Relaxed structures: In3Ga3SeTe5

In In3Ga3SeTe5, one Ga atom in 9 (site 2 of 3) was replaced by Al, Hg or Pb. All runs used one cell of 36 atoms, in which the atoms and the lattice relaxed.

In3Ga3SeTe5 (Cm), relaxed in r2SCAN+D3(BJ):
{"group": "Cm", "cell": {"a": 18.128, "b": 4.141, "c": 10.679, "beta": 104.41}, "sites": [["Ga", "2a", 0.1321, 0, 0.4236], ["Ga", "2a", 0.3611, 0.5, 0.5727], ["Ga", "2a", 0.435, 0, 0.9073], ["In", "2a", 0.0673, 0.5, 0.0741], ["In", "2a", 0.2464, 0, 0.3151], ["In", "2a", 0.2547, 0.5, 0.6963], ["Se", "2a", 0.3427, 0.5, 0.3391], ["Te", "2a", 0.041, 0.5, 0.3302], ["Te", "2a", 0.1469, 0, 0.6764], ["Te", "2a", 0.1696, 0, 0.049], ["Te", "2a", 0.3504, 0.5, 0.9521], ["Te", "2a", 0.4528, 0, 0.6642]]}

In3Ga3SeTe5 (Cm), relaxed in rVV10:
{"group": "Cm", "cell": {"a": 17.979, "b": 4.242, "c": 10.696, "beta": 102.24}, "sites": [["Ga", "2a", 0.1296, 0, 0.425], ["Ga", "2a", 0.3636, 0.5, 0.5705], ["Ga", "2a", 0.4343, 0, 0.9084], ["In", "2a", 0.0677, 0.5, 0.0736], ["In", "2a", 0.2481, 0, 0.3108], ["In", "2a", 0.2535, 0.5, 0.7006], ["Se", "2a", 0.3467, 0.5, 0.3329], ["Te", "2a", 0.037, 0.5, 0.334], ["Te", "2a", 0.1437, 0, 0.682], ["Te", "2a", 0.1723, 0, 0.044], ["Te", "2a", 0.3471, 0.5, 0.9573], ["Te", "2a", 0.4565, 0, 0.6608]]}

In3Ga3SeTe5 (Cm), relaxed in HSE06+D3(BJ):
{"group": "Cm", "cell": {"a": 17.348, "b": 4.096, "c": 10.302, "beta": 101.15}, "sites": [["Ga", "2a", 0.1293, 0, 0.4287], ["Ga", "2a", 0.3632, 0.5, 0.5675], ["Ga", "2a", 0.4349, 0, 0.9069], ["In", "2a", 0.0679, 0.5, 0.0735], ["In", "2a", 0.2498, 0, 0.3127], ["In", "2a", 0.2514, 0.5, 0.7002], ["Se", "2a", 0.3487, 0.5, 0.3288], ["Te", "2a", 0.0366, 0.5, 0.3359], ["Te", "2a", 0.1407, 0, 0.6873], ["Te", "2a", 0.1744, 0, 0.0454], ["Te", "2a", 0.3464, 0.5, 0.9565], ["Te", "2a", 0.4565, 0, 0.6569]]}

Al substituting for Ga (site 2 of 3) in In3Ga3SeTe5 (Cm), 1 in 9, relaxed in r2SCAN+D3(BJ):
36
Lattice="2.8854 0 -10.2861 -9.0771 -6.2102 -0.1796 -9.0771 6.2102 -0.1796" pbc="T T T"
Te -12.695 0.002 -10.099
Te -3.597 -2.07 -9.903
Te -3.618 2.068 -9.92
Ga -5.266 -4.125 -9.5
Ga -5.266 -0.015 -9.5
Ga -5.276 4.14 -9.49
In -11.683 0.014 -7.436
In -2.606 2.056 -7.257
Te -9.8 -2.07 -7.192
In -2.663 -2.07 -7.18
Te -9.795 2.085 -7.202
Te -6.314 -4.156 -7.003
Te -6.314 0.016 -7.003
Te -0.718 -0.015 -7.023
Te -6.293 4.14 -6.994
Ga -13.966 -0.005 -6.2
Al -5.011 -2.07 -5.981
Ga -4.889 2.075 -6.02
Ga -10.254 -2.07 -4.586
Ga -10.242 2.069 -4.599
Ga -1.165 0.001 -4.42
Se -14.313 0 -3.791
Te -8.87 -4.139 -3.591
Se -5.243 -2.07 -3.593
Te -8.87 -0.001 -3.591
Se -5.236 2.07 -3.612
Te -8.869 4.14 -3.592
In -12.635 -2.07 -3.508
In -12.624 2.063 -3.522
In -3.547 0.007 -3.342
In -10.083 -4.139 -0.966
In -10.083 -0.001 -0.966
In -10.082 4.14 -0.968
Te -12.01 2.07 -0.752
Te -12.012 -2.07 -0.742
Te -2.932 0 -0.572

Al substituting for Ga (site 2 of 3) in In3Ga3SeTe5 (Cm), 1 in 9, relaxed in rVV10:
36
Lattice="2.6813 0 -10.3543 -8.999 -6.3581 -0.339 -8.999 6.3581 -0.339" pbc="T T T"
Te -12.684 0.001 -10.487
Te -3.658 -2.119 -10.131
Te -3.685 2.118 -10.148
Ga -5.366 -4.219 -9.712
Ga -5.366 -0.019 -9.712
Ga -5.381 4.239 -9.701
In -11.673 0.014 -7.769
Te -9.764 -2.119 -7.499
Te -9.762 2.14 -7.513
In -2.674 2.105 -7.43
In -2.75 -2.119 -7.341
Te -6.447 -4.242 -7.155
Te -6.447 0.003 -7.155
Te -0.763 -0.02 -7.174
Te -6.436 4.239 -7.15
Ga -13.998 -0.005 -6.491
Ga -4.999 2.124 -6.152
Al -5.13 -2.119 -6.114
Ga -10.192 -2.119 -4.828
Ga -10.175 2.118 -4.845
Ga -1.176 0.002 -4.506
Se -14.339 0 -4.021
Te -8.77 -4.237 -3.82
Te -8.77 -0.002 -3.82
Te -8.768 4.239 -3.822
In -12.625 -2.119 -3.724
Se -5.34 -2.119 -3.683
In -12.61 2.109 -3.742
Se -5.34 2.119 -3.682
In -3.611 0.011 -3.403
In -10.02 -4.238 -1.145
In -10.02 0 -1.145
In -10.019 4.239 -1.149
Te -11.98 -2.119 -0.909
Te -11.979 2.12 -0.92
Te -2.98 -0.001 -0.581

Al substituting for Ga (site 2 of 3) in In3Ga3SeTe5 (Cm), 1 in 9, relaxed in HSE06+D3(BJ):
36
Lattice="2.4975 0 -10.0032 -8.674 -6.1428 -0.4039 -8.674 6.1428 -0.4039" pbc="T T T"
Te -12.297 0.001 -10.251
Te -3.603 -2.048 -9.829
Te -3.624 2.046 -9.847
Ga -5.269 -4.082 -9.43
Ga -5.269 -0.013 -9.43
Ga -5.279 4.095 -9.425
In -11.279 0.011 -7.612
Te -9.404 -2.048 -7.387
Te -9.399 2.06 -7.401
In -2.605 2.037 -7.208
In -2.647 -2.048 -7.142
Te -0.725 -0.012 -6.998
Te -6.28 -4.104 -6.946
Te -6.28 0.009 -6.946
Te -6.271 4.095 -6.943
Ga -13.543 -0.005 -6.375
Ga -4.869 2.052 -5.971
Al -4.965 -2.048 -5.936
Ga -9.851 -2.048 -4.793
Ga -9.839 2.047 -4.809
Ga -1.165 0.001 -4.406
Se -13.898 0 -3.979
Te -8.473 -4.095 -3.788
Te -8.473 0 -3.788
In -12.216 2.042 -3.751
Te -8.472 4.095 -3.792
In -12.225 -2.048 -3.732
Se -5.231 -2.048 -3.563
Se -5.224 2.047 -3.575
In -3.542 0.005 -3.347
In -9.67 -4.095 -1.193
In -9.67 0 -1.193
In -9.669 4.095 -1.198
Te -11.585 -2.048 -0.996
Te -11.585 2.048 -1.011
Te -2.911 -0.001 -0.607

Hg substituting for Ga (site 2 of 3) in In3Ga3SeTe5 (Cm), 1 in 9, relaxed in r2SCAN+D3(BJ):
36
Lattice="2.7353 0 -10.3489 -8.8843 -6.2602 -0.2665 -8.8843 6.2602 -0.2665" pbc="T T T"
Te -12.443 -0.01 -10.316
Te -3.602 -2.087 -10.07
Te -3.559 2.097 -10.049
Ga -5.234 -4.202 -9.658
Ga -5.234 0.029 -9.658
Ga -5.227 4.173 -9.629
In -11.479 -0.015 -7.629
Te -9.583 -2.087 -7.372
In -2.611 -2.087 -7.424
In -2.595 2.102 -7.362
Te -9.633 2.092 -7.285
Te -6.291 -4.297 -7.205
Te -6.291 0.124 -7.205
Te -6.246 4.173 -7.118
Te -0.749 -0.005 -7.018
Ga -13.772 -0.01 -6.411
Ga -4.888 2.097 -6.144
Hg -4.946 -2.087 -5.999
Ga -10.032 -2.087 -4.756
Ga -10.084 2.1 -4.668
Ga -1.2 -0.013 -4.401
Se -14.072 0.002 -3.993
Te -8.669 -4.177 -3.759
Te -8.669 0.004 -3.759
In -12.414 -2.087 -3.689
Se -5.188 2.085 -3.726
Te -8.679 4.173 -3.695
In -12.456 2.112 -3.58
Se -5.232 -2.087 -3.384
In -3.572 -0.025 -3.313
In -9.841 -4.164 -1.121
In -9.841 -0.009 -1.121
In -9.876 4.173 -1.059
Te -11.766 -2.087 -0.922
Te -11.753 2.06 -0.821
Te -2.869 0.027 -0.555

Hg substituting for Ga (site 2 of 3) in In3Ga3SeTe5 (Cm), 1 in 9, relaxed in rVV10:
36
Lattice="2.5717 0 -10.4345 -8.8529 -6.4087 -0.4009 -8.8529 6.4087 -0.4009" pbc="T T T"
Te -12.479 -0.008 -10.676
Te -3.672 -2.136 -10.288
Te -3.626 2.144 -10.275
Ga -5.339 -4.301 -9.869
Ga -5.339 0.028 -9.869
Ga -5.329 4.272 -9.838
In -11.514 -0.01 -7.93
Te -9.594 -2.136 -7.658
In -2.696 -2.136 -7.568
Te -9.639 2.146 -7.565
In -2.661 2.146 -7.529
Te -6.444 -4.408 -7.364
Te -6.444 0.136 -7.364
Te -6.38 4.272 -7.268
Te -0.786 -0.01 -7.164
Ga -13.851 -0.006 -6.674
Ga -4.998 2.142 -6.273
Hg -5.099 -2.136 -6.124
Ga -10.023 -2.136 -4.977
Ga -10.074 2.151 -4.886
Ga -1.221 -0.015 -4.485
Se -14.148 0.004 -4.193
Te -8.622 -4.277 -3.967
Te -8.622 0.004 -3.967
In -12.454 -2.136 -3.874
Te -8.628 4.272 -3.901
Se -5.295 2.132 -3.792
In -12.496 2.162 -3.765
Se -5.343 -2.136 -3.443
In -3.643 -0.026 -3.364
In -9.823 -4.262 -1.28
In -9.823 -0.01 -1.28
In -9.855 4.272 -1.215
Te -11.78 -2.136 -1.057
Te -11.764 2.11 -0.957
Te -2.911 0.026 -0.556

Hg substituting for Ga (site 2 of 3) in In3Ga3SeTe5 (Cm), 1 in 9, relaxed in HSE06+D3(BJ):
36
Lattice="2.406 0 -10.0836 -8.5307 -6.185 -0.4489 -8.5307 6.185 -0.4489" pbc="T T T"
Te -12.084 -0.007 -10.411
Te -3.593 -2.062 -9.97
Te -3.553 2.069 -9.962
Ga -5.219 -4.146 -9.573
Ga -5.219 0.022 -9.573
Ga -5.211 4.123 -9.547
In -11.111 -0.005 -7.751
Te -9.231 -2.062 -7.521
Te -9.259 2.064 -7.437
In -2.597 -2.062 -7.347
In -2.581 2.067 -7.302
Te -6.245 -4.227 -7.13
Te -6.245 0.103 -7.13
Te -6.203 4.123 -7.054
Te -0.729 -0.003 -6.988
Ga -13.386 -0.004 -6.519
Ga -4.855 2.066 -6.071
Hg -4.899 -2.062 -5.916
Ga -9.683 -2.062 -4.919
Ga -9.743 2.078 -4.841
Ga -1.213 -0.017 -4.392
Se -13.711 0.001 -4.116
Te -8.332 -4.132 -3.916
In -12.053 -2.062 -3.853
Te -8.332 0.008 -3.916
Te -8.337 4.123 -3.861
In -12.107 2.099 -3.757
Se -5.18 2.06 -3.667
Se -5.256 -2.062 -3.34
In -3.576 -0.038 -3.308
In -9.475 -4.116 -1.306
In -9.475 -0.008 -1.306
In -9.503 4.123 -1.25
Te -11.385 -2.062 -1.114
Te -11.374 2.041 -1.026
Te -2.843 0.021 -0.577

Pb substituting for Ga (site 2 of 3) in In3Ga3SeTe5 (Cm), 1 in 9, relaxed in r2SCAN+D3(BJ):
36
Lattice="2.8049 0 -10.3289 -9.072 -6.2532 -0.2495 -9.072 6.2532 -0.2495" pbc="T T T"
Te -12.704 0.004 -10.28
Te -3.688 -2.084 -9.951
Te -3.632 2.081 -10.03
Ga -5.334 -4.206 -9.647
Ga -5.334 0.037 -9.647
Ga -5.287 4.169 -9.592
In -11.736 0.042 -7.593
Te -9.884 -2.084 -7.363
Te -6.539 -4.394 -7.251
In -2.574 -2.084 -7.342
Te -6.539 0.225 -7.251
In -2.664 2.043 -7.344
Te -9.795 2.072 -7.283
Te -6.287 4.169 -7.077
Te -0.723 0.012 -7.034
Ga -14.026 0.021 -6.369
Ga -4.954 2.063 -6.12
Pb -5.16 -2.084 -5.965
Ga -10.309 -2.084 -4.751
Ga -10.316 2.112 -4.678
Ga -1.244 -0.028 -4.429
Se -14.324 0.027 -3.943
Te -8.917 -4.165 -3.77
Te -8.917 -0.004 -3.77
In -12.679 -2.084 -3.659
Se -5.252 2.058 -3.694
Te -8.889 4.169 -3.695
In -12.672 2.117 -3.511
In -3.6 -0.033 -3.262
Se -5.308 -2.084 -3.138
In -10.027 -4.132 -1.115
In -10.027 -0.037 -1.115
In -10.025 4.169 -1.031
Te -11.985 -2.084 -0.896
Te -11.911 2.055 -0.777
Te -2.839 0.029 -0.527

Pb substituting for Ga (site 2 of 3) in In3Ga3SeTe5 (Cm), 1 in 9, relaxed in rVV10:
36
Lattice="2.6146 0 -10.411 -8.9983 -6.4101 -0.3986 -8.9983 6.4101 -0.3986" pbc="T T T"
Te -12.69 0.004 -10.659
Te -3.692 2.133 -10.26
Te -3.756 -2.137 -10.202
Ga -5.433 -4.312 -9.861
Ga -5.433 0.039 -9.861
Ga -5.383 4.273 -9.81
In -11.723 0.036 -7.915
Te -9.838 -2.137 -7.658
Te -9.747 2.114 -7.592
In -2.613 -2.137 -7.542
In -2.725 2.1 -7.516
Te -6.648 -4.477 -7.389
Te -6.648 0.204 -7.389
Te -0.749 0.023 -7.193
Te -6.427 4.273 -7.238
Ga -14.056 0.012 -6.649
Ga -5.058 2.125 -6.25
Pb -5.22 -2.137 -6.092
Ga -10.245 -2.137 -4.982
Ga -10.256 2.165 -4.92
Ga -1.258 -0.028 -4.521
Se -14.353 0.021 -4.161
Te -8.826 -4.273 -3.981
Te -8.826 -0.001 -3.981
In -12.668 -2.137 -3.86
Te -8.793 4.273 -3.924
Se -5.354 2.115 -3.762
In -12.675 2.172 -3.731
In -3.676 -0.036 -3.332
Se -5.437 -2.137 -3.218
In -9.979 -4.24 -1.28
In -9.979 -0.033 -1.28
In -9.966 4.273 -1.209
Te -11.963 -2.137 -1.043
Te -11.89 2.114 -0.942
Te -2.892 0.023 -0.543

Pb substituting for Ga (site 2 of 3) in In3Ga3SeTe5 (Cm), 1 in 9, relaxed in HSE06+D3(BJ):
36
Lattice="2.4237 0 -10.0824 -8.672 -6.1779 -0.4697 -8.672 6.1779 -0.4697" pbc="T T T"
Te -12.282 -0.006 -10.46
Te -3.61 2.065 -9.99
Te -3.649 -2.059 -9.871
Ga -5.296 -4.153 -9.639
Ga -5.296 0.034 -9.639
Ga -5.275 4.119 -9.558
In -11.325 0.031 -7.791
Te -9.468 -2.059 -7.588
Te -9.466 2.095 -7.483
Te -6.48 -4.336 -7.263
Te -6.48 0.217 -7.263
In -2.653 2.028 -7.321
In -2.693 -2.059 -7.236
Te -6.266 4.119 -7.061
Te -0.794 -0.036 -7.013
Ga -13.598 0.019 -6.57
Ga -4.926 2.04 -6.1
Pb -5.227 -2.059 -5.874
Ga -9.905 -2.059 -4.988
Ga -9.931 2.095 -4.887
Ga -1.259 -0.036 -4.417
Se -13.915 0.026 -4.154
Te -8.517 -4.119 -4.001
Te -8.517 0 -4.001
In -12.268 -2.059 -3.9
Te -8.494 4.119 -3.898
Se -5.243 2.033 -3.684
In -12.27 2.09 -3.717
In -3.598 -0.031 -3.247
Se -5.301 -2.059 -3.063
In -9.583 -4.079 -1.363
In -9.583 -0.04 -1.363
In -9.602 4.119 -1.258
Te -11.535 -2.059 -1.169
Te -11.467 2.021 -1.018
Te -2.795 0.038 -0.548
